Relaxed structures: Mg3HgO4

One point defect at a time was put into Mg3HgO4: O vacancy (next to 2 Hg and 4 Mg); Hg-on-Mg antisite (site 1 of 2); Hg vacancy. The perfect cell has 32 atoms. Its lattice was held, and the atoms relaxed.

A neutral O vacancy (next to 2 Hg and 4 Mg) in Mg3HgO4 (Cmmm), 32-atom cell, relaxed in PBE (VASP):
{"group": "Imm2", "cell": {"a": 8.903, "b": 12.552, "c": 6.365}, "sites": [["Hg", "4d", 0, 0.1285, 0.0049], ["Hg", "4d", 0, 0.3967, 0.0626], ["Mg", "4c", 0.2275, 0, 0.7383], ["Mg", "4c", 0.2386, 0.5, 0.7387], ["Mg", "4d", 0, 0.1259, 0.4936], ["Mg", "4d", 0, 0.3664, 0.5212], ["Mg", "8e", 0.2457, 0.2487, 0.7579], ["O", "2a", 0, 0, 0.269], ["O", "2a", 0, 0, 0.707], ["O", "2b", 0, 0.5, 0.6864], ["O", "4d", 0, 0.2489, 0.7319], ["O", "4d", 0, 0.252, 0.2823], ["O", "8e", 0.2324, 0.3789, 0.482], ["O", "8e", 0.2335, 0.1286, 0.4871]]}

A neutral Hg-on-Mg antisite (site 1 of 2) in Mg3HgO4 (Cmmm), 32-atom cell, relaxed in PBE (VASP):
{"group": "C2/m", "cell": {"a": 10.944, "b": 12.552, "c": 6.365, "beta": 125.56}, "sites": [["Hg", "2a", 0, 0, 0], ["Hg", "8j", 0.2482, 0.1249, 0.9991], ["Mg", "2b", 0, 0.5, 0], ["Mg", "2c", 0, 0, 0.5], ["Mg", "2d", 0, 0.5, 0.5], ["Mg", "4g", 0, 0.2523, 0], ["Mg", "4h", 0, 0.2547, 0.5], ["Mg", "8j", 0.2478, 0.3737, 0.4931], ["O", "4i", 0.2286, 0.5, 0.6867], ["O", "4i", 0.2483, 0, 0.7197], ["O", "8j", 0.0116, 0.3749, 0.2575], ["O", "8j", 0.0166, 0.1343, 0.2881], ["O", "8j", 0.2438, 0.2467, 0.2749]]}

A neutral Hg vacancy in Mg3HgO4 (Cmmm), 32-atom cell, spin-polarized, relaxed in PBE (VASP):
{"group": "Immm", "cell": {"a": 6.365, "b": 8.903, "c": 12.552}, "sites": [["Hg", "2c", 0, 0, 0.5], ["Hg", "4i", 0, 0, 0.2425], ["Mg", "2b", 0, 0.5, 0.5], ["Mg", "2d", 0, 0.5, 0], ["Mg", "4j", 0, 0.5, 0.2478], ["Mg", "16o", 0.2404, 0.241, 0.119], ["O", "4g", 0, 0.2641, 0], ["O", "4h", 0, 0.2649, 0.5], ["O", "8l", 0, 0.2541, 0.246], ["O", "8m", 0.2118, 0.5, 0.3707], ["O", "8m", 0.222, 0.5, 0.1267]]}
